BaSnPbTe3 (C2/m)

BaSnPbTe3 was built from SrPb2Te3 (P-3m1) by replacing Sr by Ba, then replacing 50% of the Pb by Sn in an ordered pattern.

Structure relaxed by r2SCAN in the program VASP. Also run on that structure: the hybrid HSE06 (VASP). Relaxed separately: PBEsol (VASP).

Computing times, on virtual CPUs of a shared Intel Xeon server
Method | k-points | One run
r2SCAN (VASP) | 5×5×5 | not given
r2SCAN (GPAW) | 5×5×5 | 37 min on 8 CPUs
PBEsol (VASP) | 5×5×5 | not given
TASK (GPAW) | 5×5×5 | 20 min on 8 CPUs
HSE06 (VASP) | 3×3×3 | not given
One run is the wall time to compute the 12-atom cell from scratch, at fixed geometry with those k-points, plus any analysis of its bands, orbitals and charges, which differs between methods.

Spin-orbit coupling is left out of the properties listed below, though the crystal holds Pb and Te.

The crystal is monoclinic (C2/m). Its primitive cell in POSCAR format:
BaSnPbTe3
1.0
-4.7063 0 0
0 8.1522 0.0008
2.3531 -4.0772 -11.5941
Ba Te Sn Pb
2 6 2 2
Direct
0.0022 0.0015 0.0045
0.4978 0.4985 0.9955
0.75 0.75 0.5
0.25 0.25 0.5
0.0919 0.4325 0.1838
0.5943 0.9201 0.1886
0.4081 0.0675 0.8162
0.9057 0.5799 0.8114
0.3274 0.6619 0.6548
0.1726 0.8381 0.3452
0.829 0.1616 0.6581
0.671 0.3384 0.3419

Ba has 6 Te at 3.47 to 3.48 Å; Sn has 6 Te at 3.24 to 3.26 Å.

Property | Method and value
Band gap (eV) | r2SCAN gives 1.18, HSE06 gives 1.37, PBEsol gives 0.83
Formation energy (eV/atom) | r2SCAN gives −0.922, PBEsol gives −0.778
Volume per atom (Å³) | r2SCAN gives 37.07, PBEsol gives 35.43
Harmonic-mean electron mass (m_e) | r2SCAN gives 0.208, PBEsol gives 0.170
Harmonic-mean hole mass (m_e) | r2SCAN gives 0.31, PBEsol gives 0.25

In r2SCAN the gap is direct in this ordered cell; the valence edge is mainly Te p and Sn s; the conduction edge is mainly Sn p, Pb p and Te s.

At 0 K, the machine-learned potential PET-MAD-S 1.6 finds no imaginary vibration in a supercell of 48 atoms.